Relaxed structures: CrGeAl2

Shear strain was applied to CrGeAl2 between [100] and [001]. The strain is the decrease of the right angle between them, in hundredths of a radian. Indices refer to the conventional cell of the ordered crystal (I4/mmm). Only the atoms relaxed in the strained cells.

CrGeAl2 (I4/mmm), +1.8% shear strain between [100] and [001], spin-polarized, relaxed in PBEsol (VASP):
{"group": "C2/m", "cell": {"a": 8.883, "b": 3.75, "c": 3.75, "beta": 113.94}, "sites": [["Al", "4i", 0.25, 0.5, 0.2488], ["Cr", "2a", 0, 0, 0], ["Ge", "2d", 0, 0.5, 0.5]]}

CrGeAl2 (I4/mmm), +3.6% shear strain between [100] and [001], spin-polarized, relaxed in PBEsol (VASP):
{"group": "C2/m", "cell": {"a": 8.822, "b": 3.75, "c": 3.751, "beta": 113.08}, "sites": [["Al", "4i", 0.25, 0.5, 0.2475], ["Cr", "2a", 0, 0, 0], ["Ge", "2d", 0, 0.5, 0.5]]}

CrGeAl2 (I4/mmm), +5.4% shear strain between [100] and [001], spin-polarized, relaxed in PBEsol (VASP):
{"group": "C2/m", "cell": {"a": 8.762, "b": 3.75, "c": 3.751, "beta": 112.22}, "sites": [["Al", "4i", 0.2499, 0.5, 0.2462], ["Cr", "2a", 0, 0, 0], ["Ge", "2d", 0, 0.5, 0.5]]}
